Relaxed structures: HfTi3S4O4

In HfTi3S4O4, every Ti atom was replaced by Zr, Nb or W. Each began in the structure of HfTi3S4O4, and the atoms and the lattice relaxed within its symmetry.

HfW3S4O4 (Cmmm), held on the lattice of HfTi3S4O4, relaxed in PBE (VASP):
{"group": "Cmmm", "cell": {"a": 6.694, "b": 8.646, "c": 6.254}, "sites": [["Hf", "2b", 0, 0.5, 0], ["O", "4g", 0.1815, 0, 0], ["O", "4h", 0.2111, 0, 0.5], ["S", "8n", 0, 0.2796, 0.2606], ["W", "2c", 0, 0.5, 0.5], ["W", "4k", 0, 0, 0.2699]]}
